Relaxed structures from a DFT study of P on Nb's site in Nb2O5 (C2/c)

They can include metastable forms and reference structures, such as a clean host or a free molecule. Learned potentials proposed many of the starting structures, and made any amorphous part.

A periodic cell (Nb19O50P), relaxed in r2SCAN:
70
Lattice="6.3972 -7.3394 0.0298 -7.8231 -2.4465 5.3619 -4.9713 -7.3394 -5.4214" pbc="T T T"
O 1.127 -14.058 -4.225
Nb -0.768 -13.491 -4.102
Nb -3.563 -11.016 -4.051
O -1.729 -15.063 -3.416
O -1.743 -10.107 -3.42
O 2.391 -12.331 -3.095
O -4.253 -9.519 -2.895
O -0.72 -12.548 -2.56
O -7.142 -10.06 -2.569
O -0.672 -7.667 -2.463
O -3.224 -11.904 -2.029
O 3.16 -9.57 -2.029
O -3.185 -7.048 -1.785
Nb 2.216 -11.181 -1.503
O 0.459 -10.425 -1.49
Nb -4.274 -13.45 -1.366
O -6.059 -12.672 -1.397
Nb -1.419 -10.984 -1.357
Nb -7.833 -8.516 -1.395
Nb -4.237 -8.518 -1.354
O -6.059 -7.811 -1.389
Nb -1.411 -6.14 -1.361
Nb 2.145 -6.071 -1.354
O 0.388 -5.368 -1.253
O -2.477 -14.332 -0.695
O -8.914 -11.786 -0.69
O -2.439 -9.464 -0.667
O 3.929 -6.989 -0.7
O -2.422 -4.555 -0.712
O -4.912 -5.251 -0.282
O -5.13 -14.93 -0.182
O -5.007 -10.095 -0.217
O 1.429 -7.636 -0.181
O 1.42 -2.629 -0.136
O -7.881 -14.328 0.139
O -1.351 -11.952 0.149
O -7.914 -9.499 0.162
O -1.436 -2.15 0.185
O -1.393 -7.067 0.259
O -3.969 -2.865 0.558
O -3.933 -12.604 0.672
O -3.965 -7.745 0.73
O 2.455 -5.242 0.703
O -10.685 -9.668 0.859
P -11.677 -8.498 1.001
O -6.765 -11.799 1.338
Nb -8.477 -11.049 1.324
Nb -4.925 -11.038 1.32
O -0.345 -9.362 1.329
Nb 1.448 -8.666 1.308
O -6.717 -6.879 1.298
Nb -8.548 -6.194 1.327
Nb -4.96 -6.182 1.314
O -0.367 -4.416 1.337
Nb -2.158 -3.703 1.309
Nb -2.112 -8.575 1.363
O -3.199 -10.149 1.993
O -3.192 -5.229 1.999
O -9.309 -7.669 2.109
O -5.719 -9.547 2.495
O 0.715 -7.101 2.536
O -5.724 -4.583 2.465
O -8.495 -5.111 2.824
O -2.163 -7.6 2.904
O -4.678 -6.947 3.36
O -4.671 -2.09 3.351
Nb -2.855 -10.994 4.009
O -1.109 -10.206 4.007
Nb -2.883 -6.015 4.03
Nb -5.724 -3.608 3.978

A periodic cell (Nb19O50P, charge +2), relaxed in r2SCAN:
70
Lattice="6.3972 -7.3394 0.0298 -7.8231 -2.4465 5.3619 -4.9713 -7.3394 -5.4214" pbc="T T T"
O 1.283 -13.953 -4.146
Nb -0.697 -13.463 -4.08
Nb -3.504 -10.989 -4.074
O -1.695 -15.028 -3.399
O -1.748 -10.106 -3.388
O -3.289 -5.183 -3.397
O -4.26 -9.51 -2.92
O -0.698 -12.517 -2.543
O -7.104 -10.067 -2.504
O -0.727 -7.598 -2.51
O -3.218 -11.876 -1.989
O 3.144 -9.551 -2.021
O -3.187 -7.077 -1.763
O -6.076 -12.658 -1.377
Nb -1.435 -10.93 -1.39
O 0.422 -10.362 -1.441
Nb -7.834 -8.484 -1.396
Nb -4.273 -8.541 -1.361
O -6.057 -7.784 -1.382
Nb -4.294 -13.342 -1.291
Nb -1.48 -6.173 -1.261
Nb 2.106 -6.062 -1.325
O 0.332 -5.39 -1.348
Nb 2.199 -10.861 -0.966
O -2.5 -14.323 -0.692
O -8.923 -11.8 -0.708
O -2.428 -9.452 -0.66
O 3.967 -6.989 -0.671
O -2.46 -4.556 -0.649
O -5.11 -15.092 -0.431
O -4.96 -5.276 -0.297
O -4.981 -10.103 -0.188
O 1.444 -7.64 -0.185
O 1.422 -2.692 -0.193
O -7.858 -14.317 0.162
O -1.418 -11.929 0.178
O -7.897 -9.473 0.164
O -1.478 -2.198 0.213
O -1.381 -7.077 0.314
O -10.595 -9.844 0.629
O -3.994 -12.641 0.666
P -11.529 -8.646 0.749
O -3.966 -7.761 0.747
O 2.495 -5.251 0.716
O -4.011 -2.802 0.711
O -6.805 -11.772 1.349
Nb -8.508 -10.993 1.294
O -6.776 -6.916 1.316
Nb -4.966 -6.2 1.305
Nb -8.484 -6.061 1.262
Nb -4.987 -11.038 1.365
O -0.349 -9.342 1.388
Nb -2.153 -8.634 1.408
O -0.303 -4.465 1.394
Nb -2.042 -3.739 1.408
Nb 1.338 -8.415 1.466
O -3.192 -10.201 2.023
O -3.197 -5.238 1.983
O -9.648 -7.641 2.055
O -5.721 -4.606 2.417
O -5.698 -9.536 2.513
O 0.69 -6.946 2.495
O -8.519 -5.168 2.841
O -2.185 -7.619 2.918
O -4.668 -2.069 3.33
O -4.695 -6.95 3.373
Nb -5.69 -3.626 3.935
O -1.108 -10.275 4.037
Nb -2.911 -6.045 4.028
Nb -2.87 -10.99 4.053

A periodic cell (Nb19O50P, charge +4), relaxed in r2SCAN:
70
Lattice="6.3972 -7.3394 0.0298 -7.8231 -2.4465 5.3619 -4.9713 -7.3394 -5.4214" pbc="T T T"
Nb -3.505 -11.013 -4.161
Nb -0.708 -13.495 -4.08
O -5.3 -7.174 -4.136
P -3.835 -6.907 -3.839
O -1.763 -15.002 -3.37
O -1.742 -10.128 -3.448
O -3.147 -4.592 -3.22
O -4.278 -9.545 -2.928
O -0.623 -12.482 -2.588
O -0.846 -7.558 -2.585
O -7.111 -10.053 -2.512
O -3.493 -6.973 -2.34
O -3.165 -11.824 -2.097
O 3.172 -9.49 -2.047
Nb -1.322 -10.82 -1.498
O 0.488 -10.262 -1.492
Nb -7.879 -8.491 -1.421
O -6.092 -7.81 -1.367
Nb -1.349 -6.088 -1.363
Nb 2.186 -6.075 -1.361
Nb -4.159 -13.193 -1.343
O -6.028 -12.748 -1.286
Nb -4.379 -8.708 -1.305
O 0.361 -5.34 -1.299
Nb 2.261 -10.831 -0.959
O -2.442 -9.394 -0.782
O -2.579 -14.32 -0.661
O -8.9 -11.85 -0.713
O 3.923 -7.006 -0.703
O -2.459 -4.564 -0.659
O -4.97 -5.212 -0.331
O 1.381 -2.743 -0.286
O -5.051 -10.163 -0.242
O 1.398 -7.576 -0.152
O -7.783 -14.465 0.103
O -1.367 -11.866 0.056
O -1.457 -2.238 0.149
O -7.947 -9.472 0.152
O -1.453 -7.075 0.156
O -3.928 -12.541 0.601
O -3.957 -7.716 0.583
O -10.645 -10.116 0.691
O 2.508 -5.253 0.699
O -3.996 -2.761 0.712
O -5.21 -15.111 1.113
Nb -8.499 -11.014 1.224
Nb -8.375 -5.942 1.185
O -6.789 -11.791 1.344
O -0.377 -9.34 1.296
Nb -2.152 -8.607 1.326
O -6.735 -6.885 1.286
Nb -4.921 -6.154 1.259
Nb -4.987 -11.063 1.412
O -0.294 -4.49 1.435
Nb -2.023 -3.733 1.399
Nb 1.303 -8.41 1.459
O -3.226 -10.127 1.979
O -3.168 -5.235 1.974
O -9.596 -7.453 2.102
O -5.705 -4.596 2.377
O -5.755 -9.524 2.473
O 0.618 -7.059 2.646
O -2.15 -7.591 2.837
O -8.469 -5.049 2.768
O -4.663 -6.978 3.322
O -4.683 -2.086 3.35
Nb -5.7 -3.646 3.916
Nb -2.809 -10.967 4.035
O -1.072 -10.196 3.999
Nb -2.852 -6.087 4.023

A periodic cell (Nb19O50P, charge -2), relaxed in r2SCAN:
70
Lattice="6.3972 -7.3394 0.0298 -7.8231 -2.4465 5.3619 -4.9713 -7.3394 -5.4214" pbc="T T T"
O 1.155 -13.996 -4.162
Nb -0.724 -13.497 -4.072
Nb -3.544 -11.051 -4.055
P -3.831 -5.836 -4.094
O -1.71 -15.06 -3.421
O -1.731 -10.188 -3.411
O 2.092 -11.934 -3.04
O -4.226 -9.522 -2.906
O -7.099 -10.066 -2.579
O -0.703 -12.544 -2.519
O -0.699 -7.659 -2.498
O -3.237 -11.931 -1.996
O 3.163 -9.474 -1.999
O -3.218 -7.004 -1.834
O -6.019 -12.662 -1.4
Nb -1.451 -11.01 -1.353
Nb 2.147 -11.027 -1.38
O 0.372 -10.305 -1.386
Nb -7.801 -8.537 -1.395
Nb -4.237 -8.508 -1.358
O -6.031 -7.782 -1.425
Nb -1.448 -6.119 -1.381
Nb -4.277 -13.498 -1.294
Nb 2.148 -6.075 -1.338
O 0.384 -5.386 -1.296
O -8.799 -11.9 -0.82
O -2.447 -14.355 -0.674
O -2.44 -9.454 -0.694
O 3.957 -6.989 -0.683
O -2.431 -4.529 -0.713
O -4.932 -5.208 -0.252
O -4.98 -10.065 -0.205
O 1.438 -7.634 -0.168
O 1.418 -2.792 -0.203
O -5.135 -14.889 -0.105
O -7.767 -9.504 0.137
O -7.871 -14.357 0.15
O -1.353 -11.954 0.181
O -1.397 -7.071 0.215
O -1.418 -2.16 0.172
O -10.247 -10.307 0.509
O -3.956 -2.833 0.628
O -3.918 -12.592 0.69
O -3.953 -7.728 0.716
O 2.459 -5.279 0.712
O -6.77 -11.775 1.25
Nb -5.016 -11.064 1.32
Nb -8.626 -11.03 1.283
O -0.351 -9.357 1.328
Nb -2.153 -8.6 1.333
O -6.729 -6.907 1.295
Nb -8.549 -6.187 1.333
Nb -4.993 -6.133 1.35
O -0.355 -4.45 1.344
Nb -2.134 -3.73 1.308
Nb 1.422 -8.638 1.35
O -3.179 -10.145 2.002
O -3.12 -5.275 1.961
O -9.393 -7.649 2.096
O -5.707 -9.552 2.507
O -5.633 -4.652 2.507
O 0.723 -7.126 2.571
O -8.489 -5.122 2.836
O -2.102 -7.643 2.884
O -4.638 -7.009 3.347
O -4.634 -2.098 3.343
Nb -2.838 -10.977 4.008
O -1.064 -10.237 4.028
Nb -2.818 -6.076 4.017
Nb -5.67 -3.592 4.088

A periodic cell (Nb19O50P, charge -1, atomic moments summing to 0.8 μB), relaxed in r2SCAN:
70
Lattice="6.3972 -7.3394 0.0298 -7.8231 -2.4465 5.3619 -4.9713 -7.3394 -5.4214" pbc="T T T"
Nb -0.715 -13.506 -4.066
Nb -3.532 -11.046 -4.068
O -5.161 -6.662 -4.118
P -3.889 -5.755 -4.073
O -1.702 -15.054 -3.432
O -1.732 -10.19 -3.403
O 2.142 -11.967 -3.009
O -4.233 -9.529 -2.917
O -7.098 -10.072 -2.578
O -0.704 -12.539 -2.53
O -0.695 -7.65 -2.5
O -3.23 -11.928 -2.002
O 3.152 -9.471 -1.998
O -3.23 -6.996 -1.897
O -6.004 -12.72 -1.37
O 0.391 -10.303 -1.385
Nb -7.797 -8.549 -1.396
Nb -4.24 -8.499 -1.383
O -6.036 -7.782 -1.436
Nb -1.449 -6.121 -1.391
Nb -4.229 -13.46 -1.312
Nb -1.445 -10.995 -1.347
Nb 2.16 -10.987 -1.315
Nb 2.146 -6.077 -1.337
O 0.374 -5.382 -1.33
O -8.801 -11.902 -0.793
O -2.451 -14.356 -0.68
O -2.441 -9.449 -0.711
O 3.969 -6.994 -0.674
O -2.436 -4.53 -0.712
O -4.975 -10.063 -0.22
O 1.435 -7.626 -0.164
O -4.947 -5.201 -0.243
O 1.427 -2.788 -0.211
O -5.055 -14.955 -0.052
O -7.845 -14.392 0.148
O -7.764 -9.502 0.141
O -1.389 -11.962 0.17
O -1.419 -7.066 0.188
O -1.417 -2.158 0.176
O -10.257 -10.284 0.526
O -3.959 -2.836 0.613
O -3.93 -12.598 0.683
O -3.957 -7.716 0.7
O 2.474 -5.281 0.717
O -6.772 -11.768 1.254
Nb -5.024 -11.056 1.302
Nb -8.637 -11.023 1.283
O -0.359 -9.338 1.307
Nb -2.176 -8.601 1.334
O -6.743 -6.897 1.304
Nb -8.568 -6.208 1.34
Nb -2.117 -3.741 1.313
Nb 1.41 -8.629 1.355
Nb -4.997 -6.128 1.356
O -0.345 -4.46 1.351
O -3.17 -10.153 1.996
O -9.504 -7.675 2.028
O -3.121 -5.273 1.969
O -5.691 -9.545 2.507
O -5.631 -4.647 2.518
O 0.722 -7.127 2.577
O -8.509 -5.156 2.845
O -2.104 -7.641 2.879
O -4.632 -2.095 3.335
O -4.635 -7.01 3.356
Nb -2.84 -10.983 4.006
O -1.067 -10.24 4.022
Nb -2.833 -6.082 4.024
Nb -5.673 -3.581 4.086

A periodic cell (Nb19O50P, charge +1, atomic moments summing to 0.9 μB), relaxed in r2SCAN:
70
Lattice="6.3972 -7.3394 0.0298 -7.8231 -2.4465 5.3619 -4.9713 -7.3394 -5.4214" pbc="T T T"
Nb -3.517 -11.095 -4.079
Nb -0.507 -13.543 -4.048
O -5.042 -6.691 -3.973
P -3.469 -6.084 -3.805
O -1.668 -15.045 -3.414
O -1.769 -10.11 -3.381
O 2.267 -12.074 -2.951
O -4.289 -9.541 -2.883
O -0.701 -12.509 -2.552
O -7.099 -10.093 -2.553
O -0.71 -7.596 -2.514
O -3.276 -6.886 -2.244
O -3.258 -11.93 -2.023
O 3.147 -9.452 -2.001
Nb -1.438 -10.999 -1.366
Nb 2.16 -11.015 -1.393
O 0.367 -10.314 -1.387
Nb -7.809 -8.554 -1.408
Nb -4.224 -8.497 -1.423
O -6.032 -7.811 -1.394
Nb -1.379 -6.052 -1.385
Nb -4.222 -13.462 -1.304
O -6.029 -12.779 -1.293
Nb 2.182 -6.07 -1.308
O 0.381 -5.325 -1.348
O -2.464 -14.363 -0.682
O -8.889 -11.829 -0.68
O -2.461 -9.424 -0.736
O -2.453 -4.54 -0.72
O 3.986 -6.975 -0.642
O -4.987 -10.048 -0.231
O 1.424 -7.593 -0.156
O -4.975 -5.188 -0.229
O 1.432 -2.65 -0.12
O -4.926 -15.1 0.13
O -7.825 -14.4 0.143
O -7.853 -9.516 0.149
O -1.478 -7.07 0.124
O -1.47 -11.99 0.175
O -1.414 -2.156 0.188
O -3.957 -7.686 0.643
O -3.95 -2.825 0.604
O -3.97 -12.605 0.69
O 2.489 -5.251 0.709
O -10.544 -9.795 0.752
Nb -8.521 -11.038 1.314
Nb -4.957 -11.011 1.302
O -0.341 -9.302 1.313
Nb -2.13 -8.596 1.336
O -6.774 -6.888 1.317
Nb -8.569 -6.207 1.307
Nb -4.975 -6.162 1.313
O -0.358 -4.452 1.324
Nb -2.136 -3.726 1.32
O -6.776 -11.755 1.362
Nb 1.468 -8.612 1.351
O -3.172 -10.15 1.969
O -9.692 -7.763 1.954
O -3.191 -5.239 2.005
O -5.662 -9.514 2.521
O -5.73 -4.61 2.508
O 0.706 -7.146 2.612
O -8.563 -5.221 2.842
O -2.153 -7.587 2.851
O -4.659 -6.965 3.369
O -4.639 -2.112 3.352
Nb -2.871 -10.998 4.02
O -1.116 -10.23 3.982
Nb -2.884 -6.049 4.047
Nb -5.73 -3.603 4.015

A periodic cell (Nb19O50P, charge +3, atomic moments summing to 0.9 μB), relaxed in r2SCAN:
70
Lattice="6.3972 -7.3394 0.0298 -7.8231 -2.4465 5.3619 -4.9713 -7.3394 -5.4214" pbc="T T T"
O -5.115 -6.676 -4.157
Nb -0.706 -13.463 -4.072
Nb -3.506 -10.997 -4.1
O -1.71 -15.02 -3.394
O -1.758 -10.105 -3.394
O -3.207 -5.343 -3.356
O -4.267 -9.48 -2.946
O -0.697 -12.506 -2.54
O -7.105 -10.063 -2.492
O -0.782 -7.573 -2.525
O -3.226 -11.854 -1.998
O 3.134 -9.546 -2.026
O -3.241 -6.989 -1.745
O -6.077 -12.662 -1.368
Nb -1.412 -10.882 -1.428
O 0.425 -10.326 -1.44
Nb -4.3 -8.554 -1.371
Nb -7.855 -8.481 -1.401
O -6.067 -7.787 -1.39
Nb -4.279 -13.302 -1.3
Nb 2.139 -6.074 -1.335
O 0.359 -5.371 -1.327
Nb -1.423 -6.14 -1.235
Nb 2.204 -10.842 -0.938
O -2.506 -14.302 -0.693
O -8.924 -11.812 -0.712
O -2.429 -9.415 -0.701
O 3.963 -6.997 -0.675
O -2.452 -4.539 -0.664
O -5.104 -15.095 -0.357
O -4.965 -5.254 -0.306
O -4.974 -10.106 -0.203
O 1.435 -7.631 -0.181
O 1.415 -2.717 -0.223
O -7.848 -14.341 0.157
O -1.428 -11.874 0.174
O -7.91 -9.466 0.162
O -1.481 -2.198 0.215
O -1.373 -7.067 0.308
O -10.601 -9.928 0.6
O -4.015 -12.657 0.678
P -11.55 -8.758 0.717
O -3.958 -7.755 0.716
O 2.499 -5.254 0.719
O -4.008 -2.788 0.737
Nb -8.462 -6.001 1.213
O -6.818 -11.764 1.348
Nb -8.517 -10.983 1.278
O -6.78 -6.908 1.292
Nb -4.967 -6.2 1.285
Nb -4.998 -11.04 1.364
O -0.362 -9.339 1.377
Nb -2.166 -8.644 1.4
O -0.301 -4.464 1.406
Nb -2.043 -3.737 1.421
Nb 1.322 -8.408 1.467
O -3.2 -10.2 2.015
O -9.617 -7.692 1.995
O -3.193 -5.237 1.98
O -5.728 -4.612 2.384
O -5.711 -9.536 2.5
O 0.669 -6.961 2.526
O -8.537 -5.181 2.834
O -2.179 -7.626 2.909
O -4.677 -2.072 3.336
O -4.688 -6.957 3.355
Nb -5.687 -3.651 3.91
O -1.101 -10.278 4.038
Nb -2.903 -6.059 4.026
Nb -2.863 -11.004 4.052

A periodic cell (Nb19O50P), relaxed in r2SCAN:
70
Lattice="6.3972 -7.3394 0.0298 -7.8231 -2.4465 5.3619 -4.9713 -7.3394 -5.4214" pbc="T T T"
Nb -0.479 -13.557 -4.069
O -4.991 -6.71 -4.055
Nb -3.525 -11.147 -4.034
P -3.413 -6.113 -3.924
O -1.658 -15.054 -3.436
O -1.769 -10.138 -3.376
O 2.278 -12.083 -2.958
O -4.281 -9.559 -2.87
O -0.667 -12.549 -2.567
O -7.099 -10.092 -2.573
O -0.705 -7.603 -2.503
O -3.26 -6.896 -2.258
O -3.243 -11.973 -1.999
O 3.132 -9.455 -2.013
Nb -1.51 -11.05 -1.378
Nb 2.122 -11.032 -1.428
O 0.332 -10.368 -1.422
Nb -7.804 -8.55 -1.41
Nb -4.217 -8.486 -1.43
O -6.019 -7.807 -1.427
Nb -1.405 -6.058 -1.39
O 0.368 -5.335 -1.361
O -6.042 -12.726 -1.327
Nb 2.171 -6.065 -1.306
Nb -4.32 -13.625 -1.201
O -2.412 -14.344 -0.69
O -8.883 -11.844 -0.689
O -2.455 -9.431 -0.727
O 3.988 -6.986 -0.656
O -2.46 -4.544 -0.733
O -4.986 -10.029 -0.221
O 1.423 -7.599 -0.16
O -4.973 -5.192 -0.222
O 1.441 -2.693 -0.088
O -4.911 -15.041 0.055
O -7.81 -14.413 0.128
O -7.824 -9.508 0.14
O -1.487 -7.071 0.116
O -1.449 -11.988 0.199
O -1.424 -2.165 0.175
O -3.959 -7.682 0.645
O -3.96 -2.828 0.606
O -3.956 -12.586 0.697
O 2.506 -5.276 0.709
O -10.461 -9.916 0.758
O -6.815 -11.719 1.33
Nb -8.612 -11.013 1.315
Nb -5.006 -11.025 1.292
O -0.343 -9.295 1.318
Nb -2.138 -8.619 1.334
O -6.767 -6.893 1.325
Nb -8.556 -6.196 1.294
Nb -4.976 -6.154 1.328
O -0.372 -4.467 1.312
Nb -2.146 -3.723 1.306
Nb 1.474 -8.608 1.356
O -9.677 -7.787 1.894
O -3.174 -10.155 1.973
O -3.19 -5.245 2.004
O -5.656 -9.514 2.525
O -5.718 -4.622 2.549
O 0.712 -7.156 2.613
O -2.144 -7.586 2.841
O -8.567 -5.243 2.848
O -4.657 -6.975 3.37
O -4.637 -2.121 3.367
Nb -2.892 -11.009 4.002
O -1.122 -10.253 3.992
Nb -2.87 -6.04 4.038
Nb -5.735 -3.605 4.065

A periodic cell (Nb19O50P), relaxed in r2SCAN:
70
Lattice="6.3972 -7.3394 0.0298 -7.8231 -2.4465 5.3619 -4.9713 -7.3394 -5.4214" pbc="T T T"
Nb -0.517 -13.527 -4.092
Nb -3.536 -11.075 -4.071
O -5.012 -6.641 -4.104
O -1.676 -15.044 -3.451
O -1.774 -10.104 -3.392
O 2.293 -12.126 -2.997
O -4.276 -9.541 -2.889
O -0.699 -12.527 -2.583
O -7.131 -10.074 -2.576
O -0.716 -7.592 -2.513
O -3.251 -11.919 -2.026
O 3.112 -9.485 -2.014
O -3.225 -7.001 -1.922
O -6.08 -12.684 -1.388
Nb 2.14 -11.083 -1.435
Nb -1.473 -11.007 -1.374
O 0.361 -10.364 -1.423
Nb -7.829 -8.504 -1.434
Nb -4.252 -8.516 -1.392
O -6.052 -7.784 -1.427
O 0.323 -5.354 -1.392
Nb -4.306 -13.478 -1.341
Nb -1.482 -6.134 -1.336
Nb 2.107 -6.039 -1.31
O -2.463 -14.317 -0.736
O -8.924 -11.806 -0.707
O -2.453 -9.45 -0.684
O 3.972 -6.975 -0.659
O -2.458 -4.541 -0.728
O -5.018 -10.045 -0.202
O 1.414 -7.603 -0.182
O -4.972 -5.214 -0.234
O -4.992 -14.943 -0.101
O 1.415 -2.657 -0.136
O -7.845 -14.366 0.125
O -7.879 -9.479 0.121
O -1.459 -11.997 0.167
O -1.428 -7.053 0.222
O -1.44 -2.161 0.176
O -3.972 -2.835 0.585
O -3.981 -12.572 0.673
O -3.972 -7.708 0.706
O 2.476 -5.245 0.689
O -10.555 -9.822 0.765
P -11.28 -8.413 1.198
O -6.845 -11.717 1.325
Nb -8.608 -10.982 1.294
Nb -5.019 -11.03 1.317
O -0.35 -9.308 1.331
Nb 1.462 -8.618 1.329
O -6.798 -6.893 1.303
Nb -8.601 -6.198 1.278
Nb -5.005 -6.178 1.326
O -0.372 -4.435 1.313
Nb -2.155 -3.72 1.312
Nb -2.152 -8.623 1.368
O -9.743 -7.776 1.821
O -3.195 -10.167 1.986
O -3.214 -5.238 1.991
O -5.675 -9.516 2.531
O 0.704 -7.096 2.535
O -5.747 -4.598 2.5
O -8.598 -5.237 2.824
O -2.176 -7.598 2.877
O -4.671 -2.088 3.338
O -4.694 -6.946 3.366
Nb -2.916 -10.998 4.009
O -1.15 -10.246 3.975
Nb -2.905 -6.019 4.024
Nb -5.753 -3.586 4.006

A periodic cell (Nb47O120P), relaxed in r2SCAN:
168
Lattice="-12.7944 0 -0.0595 -3.5454 7.3394 -10.813 -3.5454 -7.3394 -10.813" pbc="T T T"
O -17.761 0.132 -20.754
O -7.373 0.607 -20.475
O -10.236 -0.375 -19.66
O -12.762 0.286 -19.145
O -15.558 -0.317 -18.71
O -11.741 -2.074 -18.253
O -18.064 0.279 -18.036
Nb -9.926 -1.179 -17.58
Nb -6.362 -1.172 -17.551
O -8.157 -0.437 -17.61
Nb -16.309 1.193 -17.61
Nb -12.74 1.261 -17.595
O -14.491 1.961 -17.504
O -17.333 2.778 -16.978
O -17.365 -2.124 -16.913
O -10.94 0.362 -16.918
O -7.031 2.084 -16.487
O -7.112 -2.739 -16.411
O -13.446 -0.304 -16.437
O -9.919 -2.171 -16.054
O -9.904 2.724 -16.058
O -16.285 0.266 -15.995
O -12.448 -2.813 -15.553
O -6.079 -0.404 -15.462
O -12.434 2.099 -15.55
Nb -17.073 3.621 -14.961
O -8.872 -4.44 -14.874
Nb -10.651 -3.71 -14.884
Nb -7.078 -3.713 -14.884
O -15.253 -2.014 -14.894
Nb -17.027 -1.254 -14.902
Nb -13.475 -1.274 -14.897
O -8.864 0.461 -14.881
Nb -10.65 1.19 -14.862
Nb -7.072 1.165 -14.888
O -15.271 2.924 -14.914
Nb -13.48 3.618 -14.919
O -5.287 -2.824 -14.207
O -11.673 -0.351 -14.245
O -5.289 2.077 -14.223
O -11.709 4.564 -14.23
O -14.244 5.209 -13.765
O -14.198 -4.628 -13.715
O -7.807 -2.167 -13.72
O -14.186 0.29 -13.746
O -7.82 2.73 -13.747
O -17.077 -5.187 -13.403
O -10.649 -2.718 -13.358
O -17.095 4.599 -13.42
O -17.056 -0.294 -13.347
O -10.677 2.206 -13.346
O -13.197 2.851 -12.867
O -6.805 5.238 -12.876
O -6.796 -4.54 -12.843
O -13.183 -2.106 -12.845
O -6.783 0.377 -12.837
Nb -14.251 6.183 -12.253
Nb -11.39 -6.061 -12.193
Nb -7.804 -6.099 -12.243
O -9.605 -5.372 -12.176
Nb -14.211 -3.647 -12.17
Nb -4.982 -3.6 -12.197
O -15.989 -2.892 -12.233
Nb -11.376 -1.177 -12.185
Nb -7.807 -1.176 -12.192
O -9.584 -0.444 -12.206
Nb -14.202 1.281 -12.215
Nb -4.98 1.27 -12.165
O -15.989 2.001 -12.227
Nb -7.823 3.699 -12.204
Nb -11.411 3.771 -12.188
O -9.61 4.454 -12.194
Nb -5.011 6.141 -12.2
O -12.405 -4.529 -11.51
O -5.988 -2.059 -11.524
O -12.403 0.385 -11.545
O -6.015 2.815 -11.528
O -12.46 5.331 -11.49
O -14.921 -0.276 -11.067
O -15.069 -5.156 -11.024
O -8.49 -2.719 -11.024
O -8.531 2.173 -11.028
O -14.928 4.731 -11.007
O -8.535 7.056 -11.025
O -5.013 -4.573 -10.653
O -11.312 -2.126 -10.664
O -11.387 2.766 -10.671
O -11.457 -7.047 -10.635
O -4.968 0.304 -10.617
O -4.986 5.18 -10.649
O -13.868 -2.816 -10.164
O -13.9 2.127 -10.18
O -7.476 -5.264 -10.142
O -7.493 -0.356 -10.136
O -7.503 4.536 -10.147
P -15.221 -6.061 -9.817
Nb -5.719 -6.129 -9.52
O -10.24 -4.415 -9.489
Nb -12.072 -3.736 -9.475
Nb -8.49 -3.698 -9.483
O -3.892 -2.004 -9.484
Nb -14.907 -1.264 -9.536
Nb -5.677 -1.259 -9.48
O -10.312 0.484 -9.501
Nb -12.106 1.199 -9.516
Nb -8.519 1.184 -9.492
O -3.901 2.923 -9.487
Nb -5.695 3.631 -9.481
Nb -14.924 3.681 -9.5
O -10.312 5.356 -9.452
Nb -12.029 6.097 -9.474
Nb -8.478 6.097 -9.484
O -6.669 -2.808 -8.816
O -13.125 -0.347 -8.847
O -6.709 2.088 -8.824
O -13.115 4.588 -8.842
O -12.817 -5.212 -8.683
O -15.351 -5.019 -8.581
O -9.193 -2.158 -8.316
O -2.839 0.246 -8.295
O -9.221 2.734 -8.323
O -2.838 5.181 -8.288
O -5.658 -5.219 -7.96
O -12.018 -2.651 -7.977
O -12.085 2.187 -7.985
O -5.681 -0.288 -7.934
O -5.682 4.614 -7.945
O -14.598 -2.243 -7.527
O -14.602 2.811 -7.493
O -8.141 -4.533 -7.439
O -8.198 0.37 -7.444
Nb -2.734 -3.853 -6.944
O -4.493 -3.086 -6.903
Nb -6.367 -3.632 -6.774
Nb -12.764 -1.2 -6.829
Nb -9.208 -1.172 -6.784
O -10.998 -0.441 -6.771
Nb -6.39 1.271 -6.778
Nb -2.814 1.258 -6.774
O -4.605 1.986 -6.782
Nb -12.797 3.714 -6.794
Nb -9.214 3.723 -6.791
O -11.006 4.428 -6.783
O -13.835 0.335 -6.18
O -7.382 -2.086 -6.131
O -7.414 2.809 -6.121
O -9.924 -2.717 -5.627
O -3.571 -0.3 -5.637
O -9.939 2.18 -5.623
O -12.803 -2.166 -5.281
O -12.786 2.692 -5.284
O -6.392 0.293 -5.235
O -2.539 -2.873 -4.844
O -8.9 -0.35 -4.749
O -2.52 2.071 -4.739
O -5.333 -2.009 -4.128
Nb -3.524 -1.334 -4.144
Nb -7.107 -1.246 -4.074
O -11.724 0.458 -4.112
Nb -13.523 1.163 -4.119
Nb -9.946 1.193 -4.096
O -1.768 -0.392 -3.449
O -8.133 2.083 -3.404
O -4.275 0.252 -2.945
O -7.106 -0.288 -2.523
O -9.64 0.37 -2.046
O -12.494 -0.443 -1.49
O -2.486 0.351 -0.745
